Computed properties of Pt4Cd3Al (I4/mmm)

Pt4Cd3Al was derived from Pd4Zn3Al (I4/mmm) by replacing Zn by Cd, then replacing Pd by Pt.

The geometry is from r2SCAN (our DFT code, 500 eV cutoff) under symmetry constraints. Values from the hybrid HSE06 (our DFT code), PBEsol (our DFT code) and the machine-learned potential MACE-MPA-0 follow a separate relaxation.

Computing times, on virtual CPUs of a shared AMD EPYC server
Method | k-points | One run
r2SCAN (our DFT code) | 8×8×8 | 53 s on 1 CPU
r2SCAN (VASP) | 8×8×8 | not given
PBEsol (our DFT code) | 8×8×8 | 32 s on 1 CPU
r2SCAN+rVV10 (our DFT code) | 8×8×8 | 32 s on 1 CPU
HSE06 (our DFT code) | 7×7×7 | 34 s on 8 CPUs
HSE12s (VASP) | 8×8×8 | not given
MACE-MPA-0 | n/a | under 1 s on 1 CPU
One run is the wall time to compute the 8-atom cell from scratch, at fixed geometry with those k-points, plus any analysis of its bands, orbitals and charges, which differs between methods.

HSE06 tends to make a metal's bands too wide and its moments too large, so a GGA is often nearer to measurement. The density of states is a broadened average over interpolated bands, and can be 20% or more from the value at the Fermi level itself.

The crystal is tetragonal (I4/mmm). Its primitive cell in extended XYZ format, in Å:
8
Lattice="-4.1703 0 0 0 4.1703 0 2.0851 -2.0851 -7.525" pbc="T T T"
Al -2.085 2.085 0
Cd 0 0 0
Cd -2.085 2.085 -3.782
Cd 0 0 -3.743
Pt -2.085 0 -5.766
Pt 0 2.085 -1.76
Pt 0 2.085 -5.766
Pt -2.085 0 -1.76

At 0 K, PBEsol finds no imaginary vibration at the zone centre.

Property | r2SCAN | HSE06 | PBEsol | MACE-MPA-0
Formation energy (eV/atom) | −0.547 | −0.631 | −0.490 | −0.476
Volume per atom (Å³) | 16.36 | 16.37 | 16.06 | 16.80
Bulk modulus (GPa) | 169 | 163 | 177 | 149
Density of states at E_F (states/eV per atom) | 0.21 | 0.20 | 0.22 | n/a
Shear modulus (GPa) | 60 | 58 | 63 | 50
Debye temperature from elasticity (K) | 267 | 264 | 273 | 245
Highest phonon at Γ (cm⁻¹) | n/a | 247 | 253 | 237

It has no band gap in r2SCAN. It has none in HSE06 or HSE12s either. The hybrid HSE12s+SOC in our DFT code has no result, as its relaxation didn't settle in 14 steps.